Relaxed structures: MoW3S6Se2

A uniaxial stress strained MoW3S6Se2 along [001]. Positive strain is tensile. Indices refer to the conventional cell of the ordered crystal (Cm). On the hexagonal axes of the simpler crystal in which W and Mo aren't told apart, [001] is of the type <10-10>. The atoms and the rest of the lattice relaxed, so that the only stress is the imposed one.

MoW3S6Se2 (Cm), relaxed in PBE+D3(BJ) (VASP):
{"group": "Cm", "cell": {"a": 25.171, "b": 3.183, "c": 5.513, "beta": 102.65}, "sites": [["Mo", "2a", 0.1286, 0, 0.7944], ["S", "2a", 0.1916, 0.5, 0.6917], ["S", "2a", 0.1917, 0, 0.1916], ["S", "2a", 0.31, 0.5, 0.4767], ["S", "2a", 0.31, 0, 0.9766], ["S", "2a", 0.4374, 0.5, 0.604], ["S", "2a", 0.4374, 0, 0.1041], ["Se", "2a", 0.0583, 0.5, 0.5588], ["Se", "2a", 0.0584, 0, 0.0579], ["W", "2a", 0.1289, 0.5, 0.2965], ["W", "2a", 0.3737, 0, 0.3737], ["W", "2a", 0.3738, 0.5, 0.8737]]}

MoW3S6Se2 (Cm), -1.6% uniaxial strain along [001], relaxed in PBE+D3(BJ) (VASP):
{"group": "Cm", "cell": {"a": 25.202, "b": 3.194, "c": 5.425, "beta": 102.43}, "sites": [["Mo", "2a", 0.1286, 0, 0.7949], ["S", "2a", 0.1918, 0.5, 0.6938], ["S", "2a", 0.1919, 0, 0.1933], ["S", "2a", 0.3099, 0.5, 0.475], ["S", "2a", 0.3099, 0, 0.9748], ["S", "2a", 0.4376, 0.5, 0.6025], ["S", "2a", 0.4376, 0, 0.1026], ["Se", "2a", 0.0582, 0.5, 0.5604], ["Se", "2a", 0.0583, 0, 0.0593], ["W", "2a", 0.1289, 0.5, 0.2967], ["W", "2a", 0.3737, 0, 0.3733], ["W", "2a", 0.3738, 0.5, 0.8734]]}

MoW3S6Se2 (Cm), -0.8% uniaxial strain along [001], relaxed in PBE+D3(BJ) (VASP):
{"group": "Cm", "cell": {"a": 25.187, "b": 3.188, "c": 5.469, "beta": 102.54}, "sites": [["Mo", "2a", 0.1286, 0, 0.7947], ["S", "2a", 0.1917, 0.5, 0.6928], ["S", "2a", 0.1918, 0, 0.1925], ["S", "2a", 0.3099, 0.5, 0.4758], ["S", "2a", 0.3099, 0, 0.9757], ["S", "2a", 0.4375, 0.5, 0.6033], ["S", "2a", 0.4375, 0, 0.1034], ["Se", "2a", 0.0583, 0.5, 0.5596], ["Se", "2a", 0.0584, 0, 0.0586], ["W", "2a", 0.1289, 0.5, 0.2967], ["W", "2a", 0.3737, 0, 0.3735], ["W", "2a", 0.3738, 0.5, 0.8735]]}

MoW3S6Se2 (Cm), +0.8% uniaxial strain along [001], relaxed in PBE+D3(BJ) (VASP):
{"group": "Cm", "cell": {"a": 25.153, "b": 3.178, "c": 5.557, "beta": 102.76}, "sites": [["Mo", "2a", 0.3714, 0.5, 0.2059], ["S", "2a", 0.0626, 0.5, 0.8951], ["S", "2a", 0.0626, 0, 0.3952], ["S", "2a", 0.1899, 0.5, 0.0225], ["S", "2a", 0.1899, 0, 0.5224], ["S", "2a", 0.3084, 0.5, 0.8093], ["S", "2a", 0.3084, 0, 0.3093], ["Se", "2a", 0.4415, 0.5, 0.9427], ["Se", "2a", 0.4416, 0, 0.442], ["W", "2a", 0.1262, 0, 0.126], ["W", "2a", 0.1263, 0.5, 0.626], ["W", "2a", 0.3711, 0, 0.7036]]}

MoW3S6Se2 (Cm), +1.6% uniaxial strain along [001], relaxed in PBE+D3(BJ) (VASP):
{"group": "Cm", "cell": {"a": 25.136, "b": 3.173, "c": 5.601, "beta": 102.87}, "sites": [["Mo", "2a", 0.3714, 0.5, 0.2062], ["S", "2a", 0.0627, 0.5, 0.8944], ["S", "2a", 0.0627, 0, 0.3945], ["S", "2a", 0.1898, 0.5, 0.0216], ["S", "2a", 0.1898, 0, 0.5215], ["S", "2a", 0.3085, 0.5, 0.8101], ["S", "2a", 0.3085, 0, 0.3102], ["Se", "2a", 0.4414, 0.5, 0.9434], ["Se", "2a", 0.4415, 0, 0.4427], ["W", "2a", 0.1262, 0, 0.1257], ["W", "2a", 0.1263, 0.5, 0.6258], ["W", "2a", 0.3711, 0, 0.7037]]}

MoW3S6Se2 (Cm), +1.6% uniaxial strain along [001], other dimensions held, relaxed in PBE+D3(BJ) (VASP):
{"group": "Cm", "cell": {"a": 25.19, "b": 3.183, "c": 5.601, "beta": 102.84}, "sites": [["Mo", "2a", 0.1286, 0, 0.7939], ["S", "2a", 0.1913, 0.5, 0.6898], ["S", "2a", 0.1913, 0, 0.1899], ["S", "2a", 0.3104, 0.5, 0.4784], ["S", "2a", 0.3104, 0, 0.9783], ["S", "2a", 0.4371, 0.5, 0.605], ["S", "2a", 0.4371, 0, 0.1051], ["Se", "2a", 0.0587, 0.5, 0.5577], ["Se", "2a", 0.0588, 0, 0.0571], ["W", "2a", 0.1289, 0.5, 0.2963], ["W", "2a", 0.3738, 0, 0.3742], ["W", "2a", 0.3738, 0.5, 0.8742]]}
